Cubic W2CoGa from first principles

W2CoGa was derived from Fe2CoGa (Fm-3m) by replacing Fe by W.

How was it computed?
PBE: plane-wave DFT (VASP), gave the structure
PET-OMat-S: machine-learned potential, relaxed for itself
r2SCAN: meta-GGA DFT (VASP), at the PBE geometry

Computing times, on virtual CPUs of a shared server
Method | k-points | One run
PBE (VASP) | 12×12×12 | 2.8 min on 1 CPU
r2SCAN (VASP) | 12×12×12 | 7.7 min on 2 CPUs
PET-OMat-S | n/a | under 1 s on 1 CPU
One run is the wall time to compute the 4-atom cell from scratch, at fixed geometry with those k-points, plus any analysis of its bands, orbitals and charges, which differs between methods.

A machine-learned potential finds that this structure, once disturbed, distorts and gains at least 338 meV per atom. The density of states is a broadened average over interpolated bands, and can be 20% or more from the value at the Fermi level itself. The Fermi velocity is from interpolated bands, which at times puts it 10 to 20% too low. Bulk W2CoGa was computed with parallel spins. At its relaxed geometry under PBE, the lower of two antiparallel starts ends about 25 meV per magnetic atom higher, and no other order was tried.

Where are the atoms?
The crystal is cubic (Fm-3m). Its primitive cell in POSCAR format:
W2CoGa
1.0
0 3.0587 3.0587
3.0587 0 3.0587
3.0587 3.0587 0
W Co Ga
2 1 1
Direct
0.75 0.75 0.75
0.25 0.25 0.25
0 0 0
0.5 0.5 0.5

What is known of its stability?
At 0 K, PET-OMat-S finds it unstable against strain. In PBE it is unstable against its elements.

What does the calculation predict?
Formation energy (eV/atom): PBE gives 0.362, PET-OMat-S gives 0.383
Spin moment per atom (μB): PBE gives 0.28, r2SCAN gives 0.49
Volume per atom (Å³): PBE gives 14.31, PET-OMat-S gives 14.31
Density of states at E_F (states/eV per atom): PBE gives 0.94, r2SCAN gives 0.95
Mean Fermi velocity (10⁵ m/s): PBE gives 3.4, r2SCAN gives 3.8

It has no band gap in PBE, and the states at the Fermi level are mainly Co d and W d. In Quantum ESPRESSO, PBE converged to another spin state.